Relaxed structures: Pb2Cd2SnSe5

One point defect at a time was put into Pb2Cd2SnSe5: Sn-on-Se antisite (next to 6 Pb); Cd vacancy; H interstitial. The perfect cell has 30 atoms. Its lattice was held, and the atoms relaxed.

Pb2Cd2SnSe5 (C2/m), relaxed in r2SCAN:
{"group": "C2/m", "cell": {"a": 7.301, "b": 4.215, "c": 17.303, "beta": 98.09}, "sites": [["Cd", "4i", 0.1022, 0.5, 0.8063], ["Pb", "4i", 0.2017, 0, 0.6075], ["Se", "2d", 0, 0.5, 0.5], ["Se", "4i", 0.0935, 0, 0.2828], ["Se", "4i", 0.2013, 0.5, 0.1034], ["Sn", "2a", 0, 0, 0]]}

Pb2Cd2SnSe5 (C2/m), relaxed in PBEsol:
{"group": "C2/m", "cell": {"a": 7.234, "b": 4.177, "c": 17.033, "beta": 98.14}, "sites": [["Cd", "4i", 0.1025, 0.5, 0.8064], ["Pb", "4i", 0.2015, 0, 0.6077], ["Se", "2d", 0, 0.5, 0.5], ["Se", "4i", 0.0927, 0, 0.2821], ["Se", "4i", 0.2014, 0.5, 0.1038], ["Sn", "2a", 0, 0, 0]]}

Pb2Cd2SnSe5 (C2/m), relaxed in r2SCAN+rVV10:
{"group": "C2/m", "cell": {"a": 7.262, "b": 4.193, "c": 17.197, "beta": 98.09}, "sites": [["Cd", "4i", 0.1023, 0.5, 0.8064], ["Pb", "4i", 0.2017, 0, 0.6076], ["Se", "2d", 0, 0.5, 0.5], ["Se", "4i", 0.0934, 0, 0.2826], ["Se", "4i", 0.2013, 0.5, 0.1035], ["Sn", "2a", 0, 0, 0]]}

A neutral Sn-on-Se antisite (next to 6 Pb) in Pb2Cd2SnSe5 (C2/m), 30-atom cell, spin-polarized, relaxed in r2SCAN:
{"group": "C2/m", "cell": {"a": 7.301, "b": 12.646, "c": 17.303, "beta": 98.09}, "sites": [["Cd", "4i", 0.1009, 0, 0.8059], ["Cd", "8j", 0.1032, 0.3326, 0.8056], ["Pb", "4i", 0.201, 0.5, 0.6051], ["Pb", "8j", 0.2061, 0.1644, 0.6096], ["Se", "4h", 0, 0.3298, 0.5], ["Se", "4i", 0.0932, 0.5, 0.2771], ["Se", "4i", 0.2009, 0, 0.101], ["Se", "8j", 0.0922, 0.1664, 0.2802], ["Se", "8j", 0.1998, 0.3323, 0.1006], ["Sn", "2b", 0, 0.5, 0], ["Sn", "2c", 0, 0, 0.5], ["Sn", "4g", 0, 0.1674, 0]]}

A neutral Sn-on-Se antisite (next to 6 Pb) in Pb2Cd2SnSe5 (C2/m), 30-atom cell, spin-polarized, relaxed in PBEsol:
{"group": "C2/m", "cell": {"a": 7.234, "b": 12.53, "c": 17.033, "beta": 98.14}, "sites": [["Cd", "4i", 0.1011, 0, 0.8062], ["Cd", "8j", 0.1036, 0.3326, 0.8061], ["Pb", "4i", 0.1993, 0.5, 0.6059], ["Pb", "8j", 0.2066, 0.1646, 0.6103], ["Se", "4h", 0, 0.3289, 0.5], ["Se", "4i", 0.0924, 0.5, 0.2767], ["Se", "4i", 0.2016, 0, 0.1015], ["Se", "8j", 0.092, 0.1666, 0.28], ["Se", "8j", 0.1998, 0.3325, 0.1011], ["Sn", "2b", 0, 0.5, 0], ["Sn", "2c", 0, 0, 0.5], ["Sn", "4g", 0, 0.1674, 0]]}

A neutral Sn-on-Se antisite (next to 6 Pb) in Pb2Cd2SnSe5 (C2/m), 30-atom cell, spin-polarized, relaxed in r2SCAN+rVV10:
{"group": "C2/m", "cell": {"a": 7.262, "b": 12.578, "c": 17.197, "beta": 98.09}, "sites": [["Cd", "4i", 0.1006, 0, 0.8059], ["Cd", "8j", 0.1027, 0.3327, 0.8053], ["Pb", "4i", 0.2009, 0.5, 0.6048], ["Pb", "8j", 0.2061, 0.1642, 0.6095], ["Se", "4h", 0, 0.329, 0.5], ["Se", "4i", 0.0944, 0.5, 0.2764], ["Se", "4i", 0.2008, 0, 0.101], ["Se", "8j", 0.0926, 0.1665, 0.2802], ["Se", "8j", 0.1999, 0.3321, 0.1003], ["Sn", "2b", 0, 0.5, 0], ["Sn", "2c", 0, 0, 0.5], ["Sn", "4g", 0, 0.1673, 0]]}

A neutral Cd vacancy in Pb2Cd2SnSe5 (C2/m), 30-atom cell, relaxed in r2SCAN:
29
Lattice="-6.3232 3.6507 0 6.3232 3.6507 0 -2.1077 -1.2169 -17.1311" pbc="T T T"
Sn 0.001 2.434 -17.087
Sn -4.244 2.477 -17.061
Sn -2.084 6.038 -17.061
Se 0.143 0.12 -15.498
Se 1.879 3.519 -15.469
Se -1.933 3.714 -15.498
Cd 2.032 1.233 -13.774
Cd -0.024 4.794 -13.774
Se -4.358 2.472 -12.317
Se -2.146 5.942 -12.317
Se 0.049 2.462 -12.161
Pb -6.363 3.621 -10.556
Pb -2.153 3.631 -10.556
Pb 2.11 3.652 -10.529
Se 2.074 1.242 -8.565
Se 0.004 4.826 -8.565
Se -2.12 1.21 -8.406
Pb -4.209 2.443 -6.8
Pb -0.006 2.431 -6.814
Pb -2.096 6.086 -6.8
Se 2.159 3.68 -4.897
Se -6.345 3.625 -4.643
Se -2.141 3.644 -4.643
Cd -2.148 1.194 -3.36
Cd 2.105 1.319 -3.423
Cd 0.088 4.814 -3.423
Se 0.276 2.593 -1.737
Se -4.16 2.272 -1.556
Se 4.103 2.563 -1.556

A neutral Cd vacancy in Pb2Cd2SnSe5 (C2/m), 30-atom cell, relaxed in PBEsol:
29
Lattice="-6.2648 3.617 0 6.2648 3.617 0 -2.0883 -1.2057 -16.8616" pbc="T T T"
Sn -4.177 2.417 -16.812
Sn -0.004 2.409 -16.815
Sn -2.084 6.025 -16.812
Se 1.965 3.546 -15.246
Se -6.15 3.579 -15.245
Se -2.064 3.736 -15.245
Cd 2.082 1.204 -13.565
Cd -0.004 4.818 -13.565
Se -4.262 2.456 -12.103
Se 0.081 2.458 -12.072
Se -2.092 5.932 -12.103
Pb -0.012 -0.003 -10.361
Pb -2.097 3.608 -10.361
Pb 2.1 3.624 -10.358
Se 2.076 1.21 -8.431
Se -0.002 4.81 -8.431
Se -2.08 1.21 -8.304
Pb -4.173 2.412 -6.672
Pb -0.002 2.41 -6.671
Pb 4.179 2.414 -6.672
Se -6.278 3.59 -4.654
Se -2.118 3.619 -4.654
Se 2.12 3.635 -4.666
Cd -2.075 1.214 -3.292
Cd 2.072 1.217 -3.306
Cd 0.002 4.803 -3.306
Se 0.021 2.423 -1.725
Se -4.17 2.406 -1.586
Se 4.175 2.42 -1.586

A neutral Cd vacancy in Pb2Cd2SnSe5 (C2/m), 30-atom cell, relaxed in r2SCAN+rVV10:
29
Lattice="-6.2892 3.631 0 6.2892 3.631 0 -2.0964 -1.2103 -17.0259" pbc="T T T"
Sn -0.015 2.412 -16.979
Sn -4.211 2.461 -16.952
Sn -2.071 6.016 -16.952
Se 0.119 0.106 -15.392
Se 1.871 3.501 -15.375
Se -1.945 3.682 -15.392
Cd 2.032 1.224 -13.683
Cd -0.02 4.778 -13.683
Se -4.306 2.454 -12.252
Se -2.124 5.937 -12.252
Se 0.043 2.446 -12.103
Pb -6.319 3.604 -10.482
Pb -2.135 3.619 -10.482
Pb 2.104 3.636 -10.463
Se 2.067 1.236 -8.515
Se 0.008 4.804 -8.515
Se -2.102 1.207 -8.375
Pb -4.184 2.433 -6.752
Pb -0.005 2.418 -6.753
Pb -2.082 6.053 -6.752
Se 2.146 3.66 -4.857
Se -6.305 3.613 -4.637
Se -2.12 3.627 -4.637
Cd 2.101 1.299 -3.383
Cd 0.079 4.801 -3.383
Cd -2.124 1.195 -3.328
Se 0.231 2.554 -1.73
Se -4.157 2.262 -1.565
Se 4.073 2.531 -1.565

A neutral H interstitial in Pb2Cd2SnSe5 (C2/m), 30-atom cell, relaxed in r2SCAN:
31
Lattice="-6.3232 3.6507 0 6.3232 3.6507 0 -2.1077 -1.2169 -17.1311" pbc="T T T"
Sn -2.153 -1.138 -17.125
Sn 0.046 2.356 -17.125
Se -2.311 3.533 -15.455
Se 0.025 0.072 -15.395
Se 2.182 3.636 -15.395
H -1.058 4.257 -14.677
Cd -2.046 1.219 -13.775
Cd 2.14 1.27 -13.775
Cd 0.275 5.026 -13.565
Se 0.058 2.42 -12.237
Se -4.081 2.512 -12.179
Se 4.232 2.491 -12.237
Pb 0.047 0.057 -10.363
Pb 2.18 3.663 -10.363
Pb -1.996 3.715 -10.319
Se -2.078 1.258 -8.543
Se -4.165 4.873 -8.543
Se 0.058 4.901 -8.47
Pb -4.174 2.458 -6.681
Pb 0.05 2.466 -6.689
Pb -2.055 6.112 -6.689
Se -0.01 0.01 -4.812
Se 2.111 3.637 -4.812
Se -2.044 3.688 -4.846
Cd -2.101 1.23 -3.33
Cd -4.201 4.867 -3.33
Cd 0.026 4.883 -3.294
Se -4.155 2.469 -1.856
Se 0.008 2.439 -1.714
Se -2.099 6.088 -1.714
Sn -2.221 3.585 -0.043

A neutral H interstitial in Pb2Cd2SnSe5 (C2/m), 30-atom cell, relaxed in PBEsol:
31
Lattice="-6.2648 3.617 0 6.2648 3.617 0 -2.0883 -1.2057 -16.8616" pbc="T T T"
Sn -2.115 -1.143 -16.857
Sn 0.041 2.357 -16.857
Se -2.29 3.501 -15.231
Se 0.022 0.043 -15.14
Se 2.137 3.614 -15.14
H -1.054 4.214 -14.431
Cd -2.03 1.208 -13.567
Cd 2.12 1.255 -13.567
Cd 0.284 4.987 -13.338
Se 0.059 2.412 -12.061
Se 4.207 2.463 -12.061
Se -4.018 2.503 -11.987
Pb 0.044 0.05 -10.205
Pb 2.154 3.63 -10.205
Pb -1.965 3.688 -10.154
Se -2.052 1.244 -8.405
Se -4.125 4.835 -8.405
Se 0.07 4.863 -8.346
Pb -4.133 2.436 -6.567
Pb 0.051 2.438 -6.583
Pb 4.225 2.443 -6.583
Se -2.039 3.645 -4.755
Se -0.001 0.009 -4.73
Se 2.096 3.611 -4.73
Cd -2.076 1.212 -3.27
Cd 2.1 1.213 -3.27
Cd 0.011 4.829 -3.249
Se -4.144 2.43 -1.809
Se 0.007 2.423 -1.702
Se -2.075 6.028 -1.702
Sn -2.215 3.544 -0.051

A neutral H interstitial in Pb2Cd2SnSe5 (C2/m), 30-atom cell, relaxed in r2SCAN+rVV10:
31
Lattice="-6.2892 3.631 0 6.2892 3.631 0 -2.0964 -1.2103 -17.0259" pbc="T T T"
Sn -2.131 -1.144 -17.018
Sn 0.04 2.358 -17.018
Se -2.3 3.514 -15.373
Se 0.026 0.064 -15.297
Se 2.165 3.622 -15.297
H -1.045 4.238 -14.59
Cd -2.035 1.214 -13.694
Cd 2.13 1.262 -13.694
Cd 0.276 5.001 -13.484
Se 0.056 2.413 -12.169
Se 4.214 2.473 -12.169
Se -4.051 2.502 -12.104
Pb 0.045 0.052 -10.301
Pb 2.164 3.644 -10.301
Pb -1.981 3.698 -10.258
Se -2.065 1.25 -8.489
Se -4.143 4.849 -8.489
Se 0.063 4.878 -8.422
Pb -4.151 2.445 -6.633
Pb 0.05 2.449 -6.648
Pb 4.242 2.45 -6.648
Se -0.007 0.011 -4.782
Se 2.102 3.62 -4.782
Se -2.037 3.665 -4.808
Cd -2.088 1.221 -3.304
Cd -4.179 4.843 -3.304
Cd 0.02 4.853 -3.27
Se -4.147 2.447 -1.835
Se 0.007 2.427 -1.706
Se -2.088 6.055 -1.706
Sn -2.21 3.565 -0.039
